Relaxed structures: Pd5In3

Biaxial strain was applied to Pd5In3 in the (010) plane. Positive strain is tensile. The atoms and the rest of the lattice relaxed, so that the only stress is the imposed one.

Pd5In3 (Pbam), -1% biaxial strain in the (010) plane, relaxed in PBE (VASP):
{"group": "Pbam", "cell": {"a": 5.692, "b": 11.439, "c": 4.202}, "sites": [["In", "2a", 0, 0, 0], ["In", "4h", 0.1831, 0.3578, 0.5], ["Pd", "2c", 0, 0.5, 0], ["Pd", "4g", 0.0606, 0.7558, 0], ["Pd", "4h", 0.2036, 0.1116, 0.5]]}

Pd5In3 (Pbam), -0.5% biaxial strain in the (010) plane, relaxed in PBE (VASP):
{"group": "Pbam", "cell": {"a": 5.721, "b": 11.38, "c": 4.223}, "sites": [["In", "2a", 0, 0, 0], ["In", "4h", 0.1819, 0.3576, 0.5], ["Pd", "2c", 0, 0.5, 0], ["Pd", "4g", 0.0616, 0.7559, 0], ["Pd", "4h", 0.2034, 0.1109, 0.5]]}

Pd5In3 (Pbam), +0.5% biaxial strain in the (010) plane, relaxed in PBE (VASP):
{"group": "Pbam", "cell": {"a": 5.778, "b": 11.269, "c": 4.266}, "sites": [["In", "2a", 0, 0, 0], ["In", "4h", 0.1786, 0.3571, 0.5], ["Pd", "2c", 0, 0.5, 0], ["Pd", "4g", 0.0652, 0.756, 0], ["Pd", "4h", 0.2022, 0.1095, 0.5]]}

Pd5In3 (Pbam), +1% biaxial strain in the (010) plane, relaxed in PBE (VASP):
{"group": "Pbam", "cell": {"a": 5.807, "b": 11.215, "c": 4.287}, "sites": [["In", "2a", 0, 0, 0], ["In", "4h", 0.1765, 0.3569, 0.5], ["Pd", "2c", 0, 0.5, 0], ["Pd", "4g", 0.0676, 0.7559, 0], ["Pd", "4h", 0.2013, 0.1088, 0.5]]}

Pd5In3 (Pbam), +1% biaxial strain in the (010) plane, other dimensions held, relaxed in PBE (VASP):
{"group": "Pbam", "cell": {"a": 5.807, "b": 11.324, "c": 4.287}, "sites": [["In", "2a", 0, 0, 0], ["In", "4h", 0.177, 0.3567, 0.5], ["Pd", "2c", 0, 0.5, 0], ["Pd", "4g", 0.0659, 0.7562, 0], ["Pd", "4h", 0.2017, 0.1091, 0.5]]}
